Relaxed structures: In2Ga2Se3Te

In In2Ga2Se3Te, one Te atom in 4 was replaced by Sb or Bi. All runs used one cell of 32 atoms, in which the atoms and the lattice relaxed.

In2Ga2Se3Te (P3m1), relaxed in PBE+D3(BJ) (VASP):
{"group": "P3m1", "cell": {"a": 3.966, "c": 16.568}, "sites": [["Ga", "1b", "1/3", "2/3", 0.1712], ["Ga", "1c", "2/3", "1/3", 0.6594], ["In", "1b", "1/3", "2/3", 0.3298], ["In", "1c", "2/3", "1/3", 0.8174], ["Se", "1b", "1/3", "2/3", 0.5935], ["Se", "1c", "2/3", "1/3", 0.1049], ["Se", "1c", "2/3", "1/3", 0.4096], ["Te", "1b", "1/3", "2/3", 0.9141]]}

Sb substituting for Te in In2Ga2Se3Te (P3m1), 1 in 4, spin-polarized, relaxed in PBE+D3(BJ) (VASP):
{"group": "P3m1", "cell": {"a": 7.862, "c": 16.745}, "sites": [["Ga", "1a", 0, 0, 0.1726], ["Ga", "1c", "2/3", "1/3", 0.659], ["Ga", "3d", 0.166, 0.3319, 0.659], ["Ga", "3d", 0.5005, 0.0009, 0.1726], ["In", "1a", 0, 0, 0.3295], ["In", "1c", "2/3", "1/3", 0.8155], ["In", "3d", 0.1563, 0.3127, 0.8153], ["In", "3d", 0.5003, 0.0007, 0.3295], ["Sb", "1a", 0, 0, 0.9274], ["Se", "1a", 0, 0, 0.5911], ["Se", "1c", "2/3", "1/3", 0.1053], ["Se", "1c", "2/3", "1/3", 0.4101], ["Se", "3d", 0.1668, 0.3336, 0.4095], ["Se", "3d", 0.1669, 0.3338, 0.1061], ["Se", "3d", 0.5001, 0.0002, 0.5932], ["Te", "3d", 0.0036, 0.5018, 0.9114]]}

Bi substituting for Te in In2Ga2Se3Te (P3m1), 1 in 4, spin-polarized, relaxed in PBE+D3(BJ) (VASP):
{"group": "P3m1", "cell": {"a": 7.873, "c": 16.777}, "sites": [["Bi", "1a", 0, 0, 0.9341], ["Ga", "1a", 0, 0, 0.1742], ["Ga", "1c", "2/3", "1/3", 0.659], ["Ga", "3d", 0.1656, 0.3312, 0.6581], ["Ga", "3d", 0.5011, 0.0021, 0.173], ["In", "1a", 0, 0, 0.3306], ["In", "1c", "2/3", "1/3", 0.8152], ["In", "3d", 0.1549, 0.3098, 0.8142], ["In", "3d", 0.5006, 0.0012, 0.3296], ["Se", "1a", 0, 0, 0.5899], ["Se", "1c", "2/3", "1/3", 0.1051], ["Se", "1c", "2/3", "1/3", 0.4103], ["Se", "3d", 0.1667, 0.3334, 0.1072], ["Se", "3d", 0.1672, 0.3344, 0.4094], ["Se", "3d", 0.5002, 0.0004, 0.593], ["Te", "3d", 0.0049, 0.5024, 0.9094]]}
